Relaxed structures: ThCo5

In ThCo5, every Co atom was replaced by Ni, Ir or Pt. Each began in the structure of ThCo5, and the atoms and the lattice relaxed within its symmetry.

ThCo5 (P6/mmm), spin-polarized, unstable to distortion according to a learned potential, relaxed in PBEsol:
{"group": "P6/mmm", "cell": {"a": 4.86, "c": 3.965}, "sites": [["Co", "2c", "1/3", "2/3", 0], ["Co", "3g", 0, 0.5, 0.5], ["Th", "1a", 0, 0, 0]]}

ThNi5 (P6/mmm), spin-polarized, relaxed in PBEsol:
{"group": "P6/mmm", "cell": {"a": 4.87, "c": 3.935}, "sites": [["Ni", "2c", "1/3", "2/3", 0], ["Ni", "3g", 0, 0.5, 0.5], ["Th", "1a", 0, 0, 0]]}

ThIr5 (P6/mmm), unstable to distortion according to a learned potential, relaxed in PBEsol:
{"group": "P6/mmm", "cell": {"a": 5.272, "c": 4.321}, "sites": [["Ir", "2c", "1/3", "2/3", 0], ["Ir", "3g", 0, 0.5, 0.5], ["Th", "1a", 0, 0, 0]]}

ThPt5 (P6/mmm), held on the lattice of ThCo5, relaxed in PBEsol:
{"group": "P6/mmm", "cell": {"a": 4.86, "c": 3.965}, "sites": [["Pt", "2c", "1/3", "2/3", 0], ["Pt", "3g", 0, 0.5, 0.5], ["Th", "1a", 0, 0, 0]]}
